Relaxed structures: AgAl4

A uniaxial stress strained AgAl4 along [1-100]. Positive strain is tensile. Indices refer to the conventional cell of the ordered crystal (R-3m). On the cubic axes of the simpler crystal in which Al and Ag aren't told apart, [1-100] is of the type <211>. The atoms and the rest of the lattice relaxed, so that the only stress is the imposed one.

AgAl4 (R-3m), relaxed in r2SCAN:
{"group": "R-3m", "cell": {"a": 2.864, "c": 34.141}, "sites": [["Ag", "3a", 0, 0, 0], ["Al", "6c", 0, 0, 0.1997], ["Al", "6c", 0, 0, 0.4002]]}

AgAl4 (R-3m), relaxed in HSE06:
{"group": "R-3m", "cell": {"a": 2.891, "c": 34.207}, "sites": [["Ag", "3a", 0, 0, 0], ["Al", "6c", 0, 0, 0.2002], ["Al", "6c", 0, 0, 0.4001]]}

AgAl4 (R-3m), relaxed in HISS:
{"group": "R-3m", "cell": {"a": 2.88, "c": 34.174}, "sites": [["Ag", "3a", 0, 0, 0], ["Al", "6c", 0, 0, 0.2001], ["Al", "6c", 0, 0, 0.4002]]}

AgAl4 (R-3m), -1.2% uniaxial strain along [1-100], relaxed in r2SCAN:
{"group": "C2/m", "cell": {"a": 4.902, "b": 2.878, "c": 11.527, "beta": 98.02}, "sites": [["Ag", "2a", 0, 0, 0], ["Al", "4i", 0.1006, 0.5, 0.7995], ["Al", "4i", 0.2003, 0, 0.5993]]}

AgAl4 (R-3m), -1.2% uniaxial strain along [1-100], relaxed in PBEsol:
{"group": "C2/m", "cell": {"a": 4.922, "b": 2.888, "c": 11.478, "beta": 98.07}, "sites": [["Ag", "2a", 0, 0, 0], ["Al", "4i", 0.1013, 0.5, 0.8017], ["Al", "4i", 0.2005, 0, 0.6]]}

AgAl4 (R-3m), -1.2% uniaxial strain along [1-100], relaxed in HSE06:
{"group": "C2/m", "cell": {"a": 4.947, "b": 2.897, "c": 11.566, "beta": 98.22}, "sites": [["Ag", "2a", 0, 0, 0], ["Al", "4i", 0.1004, 0.5, 0.7997], ["Al", "4i", 0.2003, 0, 0.6007]]}

AgAl4 (R-3m), -1.2% uniaxial strain along [1-100], relaxed in HISS:
{"group": "C2/m", "cell": {"a": 4.928, "b": 2.886, "c": 11.552, "beta": 98.19}, "sites": [["Ag", "2a", 0, 0, 0], ["Al", "4i", 0.1002, 0.5, 0.7993], ["Al", "4i", 0.2003, 0, 0.6005]]}

AgAl4 (R-3m), -2.4% uniaxial strain along [1-100], relaxed in r2SCAN:
{"group": "C2/m", "cell": {"a": 4.842, "b": 2.893, "c": 11.555, "beta": 97.77}, "sites": [["Ag", "2a", 0, 0, 0], ["Al", "4i", 0.1011, 0.5, 0.7997], ["Al", "4i", 0.2007, 0, 0.5995]]}

AgAl4 (R-3m), -2.4% uniaxial strain along [1-100], relaxed in PBEsol:
{"group": "C2/m", "cell": {"a": 4.862, "b": 2.902, "c": 11.512, "beta": 97.82}, "sites": [["Ag", "2a", 0, 0, 0], ["Al", "4i", 0.1017, 0.5, 0.8018], ["Al", "4i", 0.201, 0, 0.6002]]}

AgAl4 (R-3m), -2.4% uniaxial strain along [1-100], relaxed in HSE06:
{"group": "C2/m", "cell": {"a": 4.886, "b": 2.904, "c": 11.619, "beta": 98.12}, "sites": [["Ag", "2a", 0, 0, 0], ["Al", "4i", 0.1005, 0.5, 0.7999], ["Al", "4i", 0.2006, 0, 0.6009]]}

AgAl4 (R-3m), -2.4% uniaxial strain along [1-100], relaxed in HISS:
{"group": "C2/m", "cell": {"a": 4.868, "b": 2.892, "c": 11.606, "beta": 98.08}, "sites": [["Ag", "2a", 0, 0, 0], ["Al", "4i", 0.1002, 0.5, 0.7994], ["Al", "4i", 0.2007, 0, 0.6006]]}

AgAl4 (R-3m), -3.6% uniaxial strain along [1-100], relaxed in r2SCAN:
{"group": "C2/m", "cell": {"a": 4.782, "b": 2.91, "c": 11.574, "beta": 97.56}, "sites": [["Ag", "2a", 0, 0, 0], ["Al", "4i", 0.1011, 0.5, 0.7997], ["Al", "4i", 0.2009, 0, 0.5998]]}

AgAl4 (R-3m), -3.6% uniaxial strain along [1-100], relaxed in PBEsol:
{"group": "C2/m", "cell": {"a": 4.803, "b": 2.92, "c": 11.53, "beta": 97.64}, "sites": [["Ag", "2a", 0, 0, 0], ["Al", "4i", 0.1016, 0.5, 0.8018], ["Al", "4i", 0.2012, 0, 0.6005]]}

AgAl4 (R-3m), -3.6% uniaxial strain along [1-100], relaxed in HSE06:
{"group": "C2/m", "cell": {"a": 4.826, "b": 2.911, "c": 11.652, "beta": 97.89}, "sites": [["Ag", "2a", 0, 0, 0], ["Al", "4i", 0.1012, 0.5, 0.7998], ["Al", "4i", 0.2011, 0, 0.6008]]}

AgAl4 (R-3m), -3.6% uniaxial strain along [1-100], relaxed in HISS:
{"group": "C2/m", "cell": {"a": 4.809, "b": 2.9, "c": 11.631, "beta": 97.9}, "sites": [["Ag", "2a", 0, 0, 0], ["Al", "4i", 0.1004, 0.5, 0.7993], ["Al", "4i", 0.2009, 0, 0.6006]]}

AgAl4 (R-3m), -3.6% uniaxial strain along [1-100], other dimensions held, relaxed in r2SCAN:
{"group": "C2/m", "cell": {"a": 4.782, "b": 2.864, "c": 11.491, "beta": 97.97}, "sites": [["Ag", "2a", 0, 0, 0], ["Al", "4i", 0.1014, 0.5, 0.7994], ["Al", "4i", 0.2009, 0, 0.5995]]}

AgAl4 (R-3m), -3.6% uniaxial strain along [1-100], other dimensions held, relaxed in PBEsol:
{"group": "C2/m", "cell": {"a": 4.802, "b": 2.876, "c": 11.425, "beta": 98.05}, "sites": [["Ag", "2a", 0, 0, 0], ["Al", "4i", 0.1016, 0.5, 0.8013], ["Al", "4i", 0.201, 0, 0.6001]]}

AgAl4 (R-3m), -3.6% uniaxial strain along [1-100], other dimensions held, relaxed in HSE06:
{"group": "C2/m", "cell": {"a": 4.826, "b": 2.891, "c": 11.517, "beta": 98.03}, "sites": [["Ag", "2a", 0, 0, 0], ["Al", "4i", 0.1006, 0.5, 0.7998], ["Al", "4i", 0.2008, 0, 0.6007]]}

AgAl4 (R-3m), -3.6% uniaxial strain along [1-100], other dimensions held, relaxed in HISS:
{"group": "C2/m", "cell": {"a": 4.809, "b": 2.88, "c": 11.503, "beta": 98.01}, "sites": [["Ag", "2a", 0, 0, 0], ["Al", "4i", 0.1, 0.5, 0.7994], ["Al", "4i", 0.2007, 0, 0.6005]]}
